Relaxed structures: CuGaSn2O6

In CuGaSn2O6, one Sn atom in 8 (site 2 of 2) was replaced by In or Bi. All runs used one cell of 40 atoms, in which the atoms and the lattice relaxed.

CuGaSn2O6 (R3), relaxed in r2SCAN:
{"group": "R3", "cell": {"a": 5.311, "c": 13.876}, "sites": [["Cu", "3a", 0, 0, 0.3926], ["Ga", "3a", 0, 0, 0.6422], ["O", "9b", 0.0029, 0.6475, 0.9089], ["O", "9b", 0.0292, 0.3017, 0.7455], ["Sn", "3a", 0, 0, 0.1504], ["Sn", "3a", 0, 0, 0.8518]]}

CuGaSn2O6 (R3), relaxed in HSE06:
{"group": "R3", "cell": {"a": 5.298, "c": 13.896}, "sites": [["Cu", "3a", 0, 0, 0.6052], ["Ga", "3a", 0, 0, 0.3575], ["O", "9b", 0.0205, 0.6857, 0.4255], ["O", "9b", 0.0661, 0.3636, 0.9208], ["Sn", "3a", 0, 0, 0.1492], ["Sn", "3a", 0, 0, 0.8491]]}

In substituting for Sn (site 2 of 2) in CuGaSn2O6 (R3), 1 in 8, relaxed in r2SCAN:
{"group": "R3", "cell": {"a": 10.615, "c": 13.885}, "sites": [["Cu", "3a", 0, 0, 0.6258], ["Cu", "9b", 0.0054, 0.5021, 0.6078], ["Ga", "3a", 0, 0, 0.3579], ["Ga", "9b", 0.167, 0.3341, 0.6912], ["In", "3a", 0, 0, 0.8547], ["O", "9b", 0.0004, 0.675, 0.0917], ["O", "9b", 0.0054, 0.1787, 0.0896], ["O", "9b", 0.0099, 0.1686, 0.7544], ["O", "9b", 0.0113, 0.3182, 0.5856], ["O", "9b", 0.0115, 0.861, 0.2533], ["O", "9b", 0.0157, 0.8235, 0.5863], ["O", "9b", 0.1686, 0.0118, 0.423], ["O", "9b", 0.1762, 0.7024, 0.5915], ["Sn", "3a", 0, 0, 0.148], ["Sn", "9b", 0.1644, 0.3339, 0.4815], ["Sn", "9b", 0.1647, 0.8303, 0.182]]}

In substituting for Sn (site 2 of 2) in CuGaSn2O6 (R3), 1 in 8, relaxed in PBEsol:
{"group": "R3", "cell": {"a": 10.627, "c": 13.882}, "sites": [["Cu", "3a", 0, 0, 0.6314], ["Cu", "9b", 0.003, 0.5016, 0.6087], ["Ga", "3a", 0, 0, 0.3586], ["Ga", "9b", 0.1671, 0.3343, 0.6914], ["In", "3a", 0, 0, 0.8566], ["O", "9b", 0.002, 0.6763, 0.0906], ["O", "9b", 0.006, 0.1793, 0.0889], ["O", "9b", 0.009, 0.1656, 0.7527], ["O", "9b", 0.0102, 0.8599, 0.2538], ["O", "9b", 0.011, 0.3576, 0.2525], ["O", "9b", 0.0164, 0.8263, 0.5866], ["O", "9b", 0.1699, 0.0121, 0.422], ["O", "9b", 0.1729, 0.6991, 0.5914], ["Sn", "3a", 0, 0, 0.1476], ["Sn", "9b", 0.1653, 0.3346, 0.4807], ["Sn", "9b", 0.1655, 0.8306, 0.1828]]}

Bi substituting for Sn (site 2 of 2) in CuGaSn2O6 (R3), 1 in 8, relaxed in r2SCAN:
{"group": "R3", "cell": {"a": 10.705, "c": 13.992}, "sites": [["Bi", "3a", 0, 0, 0.86], ["Cu", "3a", 0, 0, 0.6183], ["Cu", "9b", 0.0066, 0.5014, 0.6057], ["Ga", "3a", 0, 0, 0.3579], ["Ga", "9b", 0.1661, 0.3337, 0.6944], ["O", "9b", 0.0043, 0.1745, 0.7516], ["O", "9b", 0.0068, 0.177, 0.0892], ["O", "9b", 0.008, 0.6693, 0.7613], ["O", "9b", 0.0095, 0.3187, 0.5828], ["O", "9b", 0.0115, 0.8612, 0.2532], ["O", "9b", 0.0124, 0.8256, 0.5845], ["O", "9b", 0.1646, 0.7054, 0.5959], ["O", "9b", 0.1691, 0.0151, 0.4221], ["Sn", "3a", 0, 0, 0.15], ["Sn", "9b", 0.0007, 0.5039, 0.8481], ["Sn", "9b", 0.0072, 0.5002, 0.1492]]}

Bi substituting for Sn (site 2 of 2) in CuGaSn2O6 (R3), 1 in 8, relaxed in PBEsol:
{"group": "R3", "cell": {"a": 10.71, "c": 13.986}, "sites": [["Bi", "3a", 0, 0, 0.8608], ["Cu", "3a", 0, 0, 0.6197], ["Cu", "9b", 0.0068, 0.5015, 0.6041], ["Ga", "3a", 0, 0, 0.3583], ["Ga", "9b", 0.0002, 0.4995, 0.3613], ["O", "9b", 0.0038, 0.1712, 0.7509], ["O", "9b", 0.007, 0.1776, 0.0887], ["O", "9b", 0.0075, 0.6681, 0.7607], ["O", "9b", 0.0091, 0.8593, 0.2537], ["O", "9b", 0.0107, 0.3212, 0.5837], ["O", "9b", 0.0133, 0.8276, 0.5855], ["O", "9b", 0.1622, 0.7029, 0.596], ["O", "9b", 0.1701, 0.0154, 0.4217], ["Sn", "3a", 0, 0, 0.1496], ["Sn", "9b", 0.0006, 0.5037, 0.8488], ["Sn", "9b", 0.0067, 0.5, 0.1488]]}
